Relaxed structures: Rh3Si2

Biaxial strain was applied to Rh3Si2 in the (0001) plane. Positive strain is tensile. The atoms and the rest of the lattice relaxed, so that the only stress is the imposed one.

Rh3Si2 (P-3m1), relaxed in LAK (VASP):
{"group": "P-3m1", "cell": {"a": 4.014, "c": 5.125}, "sites": [["Rh", "1a", 0, 0, 0], ["Rh", "2d", "1/3", "2/3", 0.6736], ["Si", "2d", "1/3", "2/3", 0.199]]}

Rh3Si2 (P-3m1), -2% biaxial strain in the (0001) plane, relaxed in r2SCAN (our DFT code):
{"group": "P-3m1", "cell": {"a": 3.888, "c": 5.203}, "sites": [["Rh", "1a", 0, 0, 0], ["Rh", "2d", "1/3", "2/3", 0.6696], ["Si", "2d", "1/3", "2/3", 0.2043]]}

Rh3Si2 (P-3m1), -2% biaxial strain in the (0001) plane, relaxed in PBEsol (our DFT code):
{"group": "P-3m1", "cell": {"a": 3.878, "c": 5.179}, "sites": [["Rh", "1a", 0, 0, 0], ["Rh", "2d", "1/3", "2/3", 0.6692], ["Si", "2d", "1/3", "2/3", 0.203]]}

Rh3Si2 (P-3m1), -2% biaxial strain in the (0001) plane, relaxed in LAK (VASP):
{"group": "P-3m1", "cell": {"a": 3.934, "c": 5.284}, "sites": [["Rh", "1a", 0, 0, 0], ["Rh", "2d", "1/3", "2/3", 0.6693], ["Si", "2d", "1/3", "2/3", 0.2056]]}

Rh3Si2 (P-3m1), -1% biaxial strain in the (0001) plane, relaxed in r2SCAN (our DFT code):
{"group": "P-3m1", "cell": {"a": 3.928, "c": 5.123}, "sites": [["Rh", "1a", 0, 0, 0], ["Rh", "2d", "1/3", "2/3", 0.6718], ["Si", "2d", "1/3", "2/3", 0.2013]]}

Rh3Si2 (P-3m1), -1% biaxial strain in the (0001) plane, relaxed in PBEsol (our DFT code):
{"group": "P-3m1", "cell": {"a": 3.918, "c": 5.102}, "sites": [["Rh", "1a", 0, 0, 0], ["Rh", "2d", "1/3", "2/3", 0.6715], ["Si", "2d", "1/3", "2/3", 0.2003]]}

Rh3Si2 (P-3m1), -1% biaxial strain in the (0001) plane, relaxed in LAK (VASP):
{"group": "P-3m1", "cell": {"a": 3.974, "c": 5.197}, "sites": [["Rh", "1a", 0, 0, 0], ["Rh", "2d", "1/3", "2/3", 0.6716], ["Si", "2d", "1/3", "2/3", 0.202]]}

Rh3Si2 (P-3m1), +1% biaxial strain in the (0001) plane, relaxed in r2SCAN (our DFT code):
{"group": "P-3m1", "cell": {"a": 4.007, "c": 4.999}, "sites": [["Rh", "1a", 0, 0, 0], ["Rh", "2d", "1/3", "2/3", 0.6754], ["Si", "2d", "1/3", "2/3", 0.1968]]}

Rh3Si2 (P-3m1), +1% biaxial strain in the (0001) plane, relaxed in PBEsol (our DFT code):
{"group": "P-3m1", "cell": {"a": 3.997, "c": 4.982}, "sites": [["Rh", "1a", 0, 0, 0], ["Rh", "2d", "1/3", "2/3", 0.6751], ["Si", "2d", "1/3", "2/3", 0.196]]}

Rh3Si2 (P-3m1), +1% biaxial strain in the (0001) plane, relaxed in LAK (VASP):
{"group": "P-3m1", "cell": {"a": 4.055, "c": 5.063}, "sites": [["Rh", "1a", 0, 0, 0], ["Rh", "2d", "1/3", "2/3", 0.6752], ["Si", "2d", "1/3", "2/3", 0.1964]]}

Rh3Si2 (P-3m1), +2% biaxial strain in the (0001) plane, relaxed in r2SCAN (our DFT code):
{"group": "P-3m1", "cell": {"a": 4.047, "c": 4.949}, "sites": [["Rh", "1a", 0, 0, 0], ["Rh", "2d", "1/3", "2/3", 0.6768], ["Si", "2d", "1/3", "2/3", 0.1951]]}

Rh3Si2 (P-3m1), +2% biaxial strain in the (0001) plane, relaxed in PBEsol (our DFT code):
{"group": "P-3m1", "cell": {"a": 4.036, "c": 4.933}, "sites": [["Rh", "1a", 0, 0, 0], ["Rh", "2d", "1/3", "2/3", 0.6765], ["Si", "2d", "1/3", "2/3", 0.1944]]}

Rh3Si2 (P-3m1), +2% biaxial strain in the (0001) plane, relaxed in LAK (VASP):
{"group": "P-3m1", "cell": {"a": 4.095, "c": 5.011}, "sites": [["Rh", "1a", 0, 0, 0], ["Rh", "2d", "1/3", "2/3", 0.6766], ["Si", "2d", "1/3", "2/3", 0.1945]]}

Rh3Si2 (P-3m1), +2% biaxial strain in the (0001) plane, other dimensions held, relaxed in r2SCAN (our DFT code):
{"group": "P-3m1", "cell": {"a": 4.047, "c": 5.055}, "sites": [["Rh", "1a", 0, 0, 0], ["Rh", "2d", "1/3", "2/3", 0.6767], ["Si", "2d", "1/3", "2/3", 0.1992]]}

Rh3Si2 (P-3m1), +2% biaxial strain in the (0001) plane, other dimensions held, relaxed in PBEsol (our DFT code):
{"group": "P-3m1", "cell": {"a": 4.036, "c": 5.037}, "sites": [["Rh", "1a", 0, 0, 0], ["Rh", "2d", "1/3", "2/3", 0.6764], ["Si", "2d", "1/3", "2/3", 0.1983]]}

Rh3Si2 (P-3m1), +2% biaxial strain in the (0001) plane, other dimensions held, relaxed in LAK (VASP):
{"group": "P-3m1", "cell": {"a": 4.095, "c": 5.122}, "sites": [["Rh", "1a", 0, 0, 0], ["Rh", "2d", "1/3", "2/3", 0.6764], ["Si", "2d", "1/3", "2/3", 0.1992]]}
